Relaxed structures: TiSnS4

In strained TiSnS4, one S atom in 16 (next to 3 Ti) was replaced by N or P. All runs used one cell of 24 atoms, in which the atoms and the lattice normal to the strained plane relaxed.

TiSnS4 (P-3m1), under -0.8% of biaxial strain in the (0001) plane, relaxed in PBE+D3(BJ) (VASP):
{"group": "P-3m1", "cell": {"a": 3.503, "c": 11.414}, "sites": [["S", "2d", "1/3", "2/3", 0.12], ["S", "2d", "1/3", "2/3", 0.6344], ["Sn", "1b", 0, 0, 0.5], ["Ti", "1a", 0, 0, 0]]}

N substituting for S (next to 3 Ti) in TiSnS4 (P-3m1), under -0.8% of biaxial strain in the (0001) plane, 1 in 16, spin-polarized, relaxed in PBE+D3(BJ) (VASP):
{"group": "P3m1", "cell": {"a": 7.005, "c": 11.115}, "sites": [["N", "1a", 0, 0, 0.0714], ["S", "1a", 0, 0, 0.6391], ["S", "1b", "1/3", "2/3", 0.3633], ["S", "1b", "1/3", "2/3", 0.8931], ["S", "3d", 0.0007, 0.5003, 0.6393], ["S", "3d", 0.0022, 0.5011, 0.1219], ["S", "3d", 0.3326, 0.1663, 0.3628], ["S", "3d", 0.3399, 0.17, 0.8767], ["Sn", "1c", "2/3", "1/3", 0.501], ["Sn", "3d", 0.1666, 0.3333, 0.5012], ["Ti", "1c", "2/3", "1/3", 0.0076], ["Ti", "3d", 0.1482, 0.2964, 0.0063]]}

P substituting for S (next to 3 Ti) in TiSnS4 (P-3m1), under -0.8% of biaxial strain in the (0001) plane, 1 in 16, relaxed in PBE+D3(BJ) (VASP):
{"group": "P3m1", "cell": {"a": 7.005, "c": 11.15}, "sites": [["P", "1a", 0, 0, 0.1285], ["S", "1a", 0, 0, 0.6357], ["S", "1b", "1/3", "2/3", 0.3613], ["S", "1b", "1/3", "2/3", 0.8788], ["S", "3d", 0.3318, 0.1659, 0.3597], ["S", "3d", 0.3335, 0.1668, 0.8793], ["S", "3d", 0.5003, 0.0006, 0.6358], ["S", "3d", 0.5009, 0.0018, 0.124], ["Sn", "1c", "2/3", "1/3", 0.4974], ["Sn", "3d", 0.1666, 0.3333, 0.4984], ["Ti", "1c", "2/3", "1/3", 0.0029], ["Ti", "3d", 0.1659, 0.3317, 0.0013]]}
